Monoclinic LaY4Si2O12 from first principles

LaY4Si2O12 was built from Y5Ge2O12 (C2/m) by replacing Ge by Si, then replacing 20% of the Y by La in an ordered pattern.

r2SCAN: meta-GGA DFT, gave the structure
HSE06: hybrid DFT, relaxed for itself
PBEsol: plane-wave DFT, relaxed for itself
SevenNet-0: machine-learned potential, relaxed for itself

Computing times, on virtual CPUs of a shared AMD EPYC server
Method | k-points | One run
r2SCAN | 6×6×5 | 99 s on 1 CPU
PBEsol | 6×6×5 | 85 s on 1 CPU
HSE06 | 6×6×5 | 56 s on 8 CPUs
SevenNet-0 | n/a | under 1 s on 1 CPU
One run is the wall time to compute the 19-atom cell from scratch, at fixed geometry with those k-points, plus any analysis of its bands, orbitals and charges, which differs between methods.

HSE06 tends to make a metal's bands too wide and its moments too large, so a GGA is often nearer to measurement. The density of states is a broadened average over interpolated bands, and can be 20% or more from the value at the Fermi level itself.

Monoclinic, C2/m (No. 12), with a = 12.256 Å, b = 5.587 Å, c = 7.292 Å, β = 106.9°
O 4i (0.0019, 0, 0.663), 4i (0.5007, 0, 0.333), 8j (0.1622, 0.255, 0.087), 8j (0.1502, 0.256, 0.572)
Si 4h (0, 0.244, 1/2)
La 2a (0, 0, 0)
Y 4i (0.3103, 0, 0.146), 4i (0.3027, 0, 0.658)

Property | r2SCAN | HSE06 | PBEsol | SevenNet-0
Formation energy (eV/atom) | −3.447 | −3.273 | −3.282 | −3.207
Volume per atom (Å³) | 12.57 | 12.51 | 12.40 | 12.93
Bulk modulus (GPa) | n/a | n/a | 167 | 154
Density of states within 0.4 eV of E_F (states/eV per atom) | 0.57 | 0.39 | 0.58 | n/a
Shear modulus (GPa) | n/a | n/a | 73 | 65
Debye temperature from elasticity (K) | n/a | n/a | 539 | 510

It has no band gap in r2SCAN, and the states at the Fermi level are mainly O p. It has none in HSE06 either.

At 0 K, r2SCAN finds no imaginary vibration at the zone centre.